Relaxed structures: ScTiSnN

In ScTiSnN, every Ti atom was replaced by Zr, Mo or Hf. Each began in the structure of ScTiSnN, and the atoms and the lattice relaxed within its symmetry.

ScZrSnN (P63mc), relaxed in PBEsol:
{"group": "P6_3mc", "cell": {"a": 3.257, "c": 14.492}, "sites": [["N", "2a", 0, 0, 0.4233], ["Sc", "2b", "1/3", "2/3", 0.002], ["Sn", "2b", "1/3", "2/3", 0.6684], ["Zr", "2b", "1/3", "2/3", 0.3344]]}

ScMoSnN (P63mc), relaxed in PBEsol:
{"group": "P6_3mc", "cell": {"a": 3.202, "c": 13.653}, "sites": [["Mo", "2b", "1/3", "2/3", 0.3373], ["N", "2a", 0, 0, 0.4159], ["Sc", "2b", "1/3", "2/3", 0.9977], ["Sn", "2b", "1/3", "2/3", 0.6772]]}

ScHfSnN (P63mc), relaxed in PBEsol:
{"group": "P6_3mc", "cell": {"a": 3.242, "c": 14.358}, "sites": [["Hf", "2b", "1/3", "2/3", 0.3348], ["N", "2a", 0, 0, 0.4208], ["Sc", "2b", "1/3", "2/3", 0.0029], ["Sn", "2b", "1/3", "2/3", 0.6696]]}

ScZrSnN (P63mc), held on the lattice of ScTiSnN, relaxed in r2SCAN:
{"group": "P6_3mc", "cell": {"a": 3.203, "c": 13.988}, "sites": [["N", "2a", 0, 0, 0.4244], ["Sc", "2b", "1/3", "2/3", 0.0043], ["Sn", "2b", "1/3", "2/3", 0.6671], ["Zr", "2b", "1/3", "2/3", 0.3323]]}

ScZrSnN (P63mc), held on the lattice of ScTiSnN, relaxed in PBEsol:
{"group": "P6_3mc", "cell": {"a": 3.173, "c": 13.92}, "sites": [["N", "2a", 0, 0, 0.424], ["Sc", "2b", "1/3", "2/3", 0.0044], ["Sn", "2b", "1/3", "2/3", 0.6671], ["Zr", "2b", "1/3", "2/3", 0.3326]]}
